Relaxed structures: InGaSe2

Sheets with different numbers of (100) layers were taken from layered InGaSe2, stacked as in the bulk. Indices refer to the conventional cell of the ordered crystal (Cm). On the hexagonal axes of the simpler crystal in which Ga and In aren't told apart, (100) is of the type {0001}. Each sheet stands free in vacuum, and its atoms and in-plane lattice relaxed.

InGaSe2 (Cm), relaxed in PBE+D3(BJ) (GPAW):
{"group": "Cm", "cell": {"a": 16.412, "b": 3.887, "c": 6.758, "beta": 97.91}, "sites": [["Ga", "2a", 0.1713, 0, 0.059], ["Ga", "2a", 0.4971, 0, 0.5019], ["In", "2a", 0.0102, 0, 0.0009], ["In", "2a", 0.1581, 0.5, 0.5519], ["Se", "2a", 0.2405, 0.5, 0.9207], ["Se", "2a", 0.2416, 0, 0.4064], ["Se", "2a", 0.4257, 0, 0.8008], ["Se", "2a", 0.4285, 0.5, 0.316]]}

A sheet of InGaSe2 (Cm), 1 layer, relaxed in PBE+D3(BJ) (GPAW):
8
Lattice="3.8808 0 0 0 6.7432 0 0 0 18.1347" pbc="T T F"
Se 1.94 1.172 6.497
Se 0 4.452 6.526
Ga 1.94 3.355 7.651
In 0 0.013 7.877
In 1.94 3.384 10.272
Ga 0 6.727 10.498
Se 1.94 1.081 11.623
Se 0 4.544 11.653

A sheet of InGaSe2 (Cm), 2 layers, relaxed in PBE+D3(BJ) (GPAW):
16
Lattice="3.8832 0 0 0 6.7487 0 0 0 26.2625" pbc="T T F"
Se 1.942 1.175 6.478
Se 0 4.457 6.512
Ga 1.942 3.357 7.634
In 0 0.015 7.858
In 1.942 3.384 10.254
Ga 0 6.735 10.478
Se 1.942 1.082 11.602
Se 0 4.549 11.623
Se 0 2.302 14.644
Se 1.942 5.582 14.683
Ga 0 4.483 15.802
In 1.942 1.142 16.021
In 0 4.511 18.421
Ga 1.942 1.112 18.642
Se 0 2.206 19.769
Se 1.942 5.676 19.795
